Crystal record: Gd2RhSi3 (P63/mmc)

The starting structure is that of Y2RhSi3 (P63/mmc), with Y replaced by Gd.

Method
VASP relaxed the atoms and the lattice in PBE+U, with PBE PAW potentials (Si, Rh_pv, Gd), a 520 eV cutoff, Gaussian smearing of 0.1 eV, U = 6 eV on Gd f and 4×4×3 k-points along the computed cell's own vectors. The spins are collinear and spin–orbit coupling is left out, so no moment has an orbital part. An atom's moment is the part within a sphere round it, so the atoms' moments needn't add up to the cell's. In a test, a search of spin orders like the one below ended with antiparallel spins for three in four known antiferromagnets, and with parallel ones for seven in eight ferromagnets.

Computing times, on virtual CPUs of a shared server
Method | k-points | Work | Runs | Total CPU time
PBE+U (VASP) | 4×4×3 | 1 cell of 24 atoms, relaxed | 11 | 47 h
A total includes any relaxation, mostly from another method's geometry, and further runs for band edges, spin states, other properties or references, whose cells and meshes can differ.

The PBE+U formation energy is against the pure elements, each relaxed by the same method, and has no fitted corrections. In a test on known compounds, such values lay typically 0.05 eV per atom from measured enthalpies, and over 0.18 in one case of ten. It doesn't show whether the crystal is stable against other compounds.

Structure
The crystal is hexagonal (P63/mmc). Its 24-atom cell in POSCAR format:
Gd2RhSi3
1.0
8.2127 0 0
-4.1064 7.1124 0
0 0 8.0677
Si Rh Gd
12 4 8
Direct
0.8332 0.6663 0.0005
0.3337 0.1668 0.0005
0.8332 0.1668 0.0005
0.1668 0.3337 0.9995
0.6663 0.8332 0.9995
0.1668 0.8332 0.9995
0.1668 0.3337 0.5005
0.6663 0.8332 0.5005
0.1668 0.8332 0.5005
0.8332 0.6663 0.4995
0.3337 0.1668 0.4995
0.8332 0.1668 0.4995
0.6667 0.3333 0.975
0.3333 0.6667 0.025
0.3333 0.6667 0.475
0.6667 0.3333 0.525
0 0 0.75
0 0 0.25
0.4936 0.9871 0.75
0.0129 0.5064 0.75
0.4936 0.5064 0.75
0.5064 0.0129 0.25
0.9871 0.4936 0.25
0.5064 0.4936 0.25

Spin moments in μB, in the same order of atoms:
PBE+U: 0.00 0.00 0.00 0.00 0.00 0.00 0.00 0.00 0.00 0.00 0.00 0.00 0.00 0.00 0.00 0.00 6.91 −6.91 6.90 −6.90 −6.90 −6.90 6.90 6.90

Results
Property | Method and value
Net spin moment of the 24-atom cell | PBE+U gives 0.00 μB
Formation energy | PBE+U gives −0.895 eV/atom
Volume | PBE+U gives 19.64 Å³ per atom

In PBE+U the state given has antiparallel spins that cancel, and no gap or one of under 0.1 eV. Its spins started with sizes of 7 μB on Gd. The crystal was first relaxed from a start with parallel spins, and two other patterns of signs were then tried at that geometry. The lower lay 3 meV per atom of Gd below the first state, so it was relaxed in its turn and is the one given. The first had parallel spins, with a net moment of 56.84 μB for this cell. So small a difference leaves the true order open. The relaxation kept the symmetry of the atoms and their starting spins. Any distortions of under 0.02 Å were then averaged out.

Experiment
The measured lattice constant a is 8.112 Å (quoted by Nentwich et al., 2020), while PBE+U gives 8.213 Å. The measured lattice constant c is 7.976 Å (quoted by Nentwich et al., 2020), while PBE+U gives 8.068 Å.